Computed properties of Ba2Ca2PBiS (I4mm)

Ba2Ca2PBiS was derived from Ba2Ca2SbBiS (I4mm) by replacing Sb by P.

HSE06: hybrid DFT (VASP), gave the structure
r2SCAN: meta-GGA DFT (VASP), relaxed for itself

Computing times, on virtual CPUs of a shared Intel Xeon server
Method | k-points | One run
HSE06 (VASP) | 3×3×3 | not given
r2SCAN (VASP) | 5×5×5 | not given
rSCAN (GPAW) | 5×5×5 | 17 min on 2 CPUs
HSE03 (VASP) | 3×3×3 | not given
One run is the wall time to compute the 7-atom cell from scratch, at fixed geometry with those k-points, plus any analysis of its bands, orbitals and charges, which differs between methods. Semilocal runs correct the energies, forces and stresses of HSE06 (VASP) for a coarse k-mesh, and a single run's time leaves them out.

A machine-learned potential finds that this structure, once disturbed, distorts and gains at least 41 meV per atom. Spin-orbit coupling is left out of the properties listed below, though the crystal holds Bi. The formation energy's elemental references include orthorhombic P and the S8 molecule. The HSE06 k-mesh is coarse, which can put its gap about 0.05 eV off.

The crystal is tetragonal (I4mm). Its primitive cell in JSON:
{"lattice_angstrom": [[0.0, -5.1821, 0.0], [-5.1821, 0.0, 0.0], [2.5911, -2.5911, -8.7886]], "species": ["S", "Ca", "Ca", "P", "Ba", "Ba", "Bi"], "fractional": [[0.1752, 0.8248, 0.6495], [0.6649, 0.8351, 0.6701], [0.1649, 0.3351, 0.6701], [0.5506, 0.4494, 0.8988], [0.9997, 0.0003, 0.0006], [0.354, 0.646, 0.2919], [0.8014, 0.1986, 0.3972]]}

Band gap (eV): HSE06 gives 0.97, r2SCAN gives 0.74
Formation energy (eV/atom): HSE06 gives −1.388, r2SCAN gives −1.486
Volume per atom (Å³): HSE06 gives 33.72, r2SCAN gives 33.84
Harmonic-mean electron mass (m_e): HSE06 gives 0.263, r2SCAN gives 0.259

In HSE06 the gap is direct. SOGGA typically makes a semiconductor's gap 1.2 eV too narrow. SOGGA in the program VASP disagrees on the band gap, giving 0.26 eV. PBEsol in the program VASP disagrees on the band gap, giving 0.32 eV.

At 0 K, the machine-learned potential MACE-MPA-0+D3(BJ) finds it unstable against strain.